Trigonal HfNb2C2Si from first principles

This crystal was built from HfTa2C2Si (P3m1; itself made from TaC by substitution) by replacing Ta by Nb.

How was it computed?
The geometry is from PBE (VASP, 520 eV cutoff) under symmetry constraints. Values from the machine-learned potential MACE-MPA-0 follow a separate relaxation.

Computing times, on virtual CPUs of a shared server
Method | k-points | One run
PBE (VASP) | 13×13×4 | 3 min on 1 CPU
r2SCAN (VASP) | 13×13×4 | 7.1 min on 1 CPU
MACE-MPA-0 | n/a | under 1 s on 1 CPU
One run is the wall time to compute the 6-atom cell from scratch, at fixed geometry with those k-points, plus any analysis of its bands, orbitals and charges, which differs between methods.

A machine-learned potential finds that this structure, once disturbed, distorts and gains at least 21 meV per atom. The density of states is a broadened average over interpolated bands, and can be 20% or more from the value at the Fermi level itself. The formation energy's elemental references include diamond-cubic C.

Where are the atoms?
The crystal is trigonal (P3m1). Its primitive cell in fractional coordinates:
a, b, c = 3.238, 3.238, 9.08 Å; α, β, γ = 90°, 90°, 120°
C 0.3333 0.6667 0.8594
C 0.6667 0.3333 0.1484
Si 0 0 0.4912
Hf 0.6667 0.3333 0.7271
Nb 0 0 0.0051
Nb 0.3333 0.6667 0.2688

What does the calculation predict?
Formation energy (eV/atom): PBE gives −0.619, MACE-MPA-0 gives −0.602
Volume per atom (Å³): PBE gives 13.74, MACE-MPA-0 gives 13.67
Bulk modulus (GPa): MACE-MPA-0 gives 196
Density of states at E_F (states/eV per atom): PBE gives 0.44

It has no band gap in PBE, and the states at the Fermi level are mainly Nb d and Hf d.

What is known of its stability?
At 0 K, MACE-MPA-0 finds it unstable, with imaginary vibration in a supercell of 24 atoms (down to 82i cm⁻¹).